Crystal record: Ta2ZrAlC2 (P-6m2)

This crystal was modelled from Ta2NbAlC2 (P-6m2; itself made from Ta3AlC2 by substitution) by replacing Nb by Zr.

The geometry is from PBE (VASP, 520 eV cutoff) under symmetry constraints. Values from the machine-learned potential PET-OMAD-S follow a separate relaxation.

Computing times, on virtual CPUs of a shared server
Method | k-points | One run
PBE (VASP) | 11×11×2 | 4.4 min on 1 CPU
PET-OMAD-S | n/a | under 1 s on 1 CPU
One run is the wall time to compute the 12-atom cell from scratch, at fixed geometry with those k-points, plus any analysis of its bands, orbitals and charges, which differs between methods.

The density of states is a broadened average over interpolated bands, and can be 20% or more from the value at the Fermi level itself. The formation energy's elemental references include diamond-cubic C.

Property | PBE | PET-OMAD-S
Formation energy (eV/atom) | −0.659 | −0.687
Volume per atom (Å³) | 14.24 | 13.90
Bulk modulus (GPa) | n/a | 173
Density of states within 0.4 eV of E_F (states/eV per atom) | 0.39 | n/a

It has no band gap in PBE, and the states at the Fermi level are mainly Ta d and Zr d.

At 0 K, PET-OMAD-S finds no imaginary vibration in a supercell of 48 atoms.

The crystal is hexagonal (P-6m2). Its primitive cell in extended XYZ format, in Å:
12
Lattice="3.2023 0 0 -1.6011 2.7732 0 0 0 19.2379" pbc="T T T"
C 1.601 0.924 3.355
C 1.601 0.924 15.883
C 0 1.849 5.95
C 0 1.849 13.288
Al 0 0 0
Al 0 0 9.619
Zr 1.601 0.924 7.233
Zr 1.601 0.924 12.005
Ta 0 1.849 17.04
Ta 0 1.849 2.198
Ta 0 0 4.66
Ta 0 0 14.578